Relaxed structures: Nb3In

In Nb3In, every In atom was replaced by Ga or Ir. Each began in the structure of Nb3In, and the atoms and the lattice relaxed within its symmetry.

Nb3In (Pm-3n), relaxed in SCAN (VASP):
{"group": "Pm-3n", "cell": {"a": 5.29}, "sites": [["In", "2a", 0, 0, 0], ["Nb", "6d", 0, 0.25, 0.5]]}

Nb3Ga (Pm-3n), relaxed in SCAN (VASP):
{"group": "Pm-3n", "cell": {"a": 5.146}, "sites": [["Ga", "2a", 0, 0, 0], ["Nb", "6d", 0, 0.25, 0.5]]}
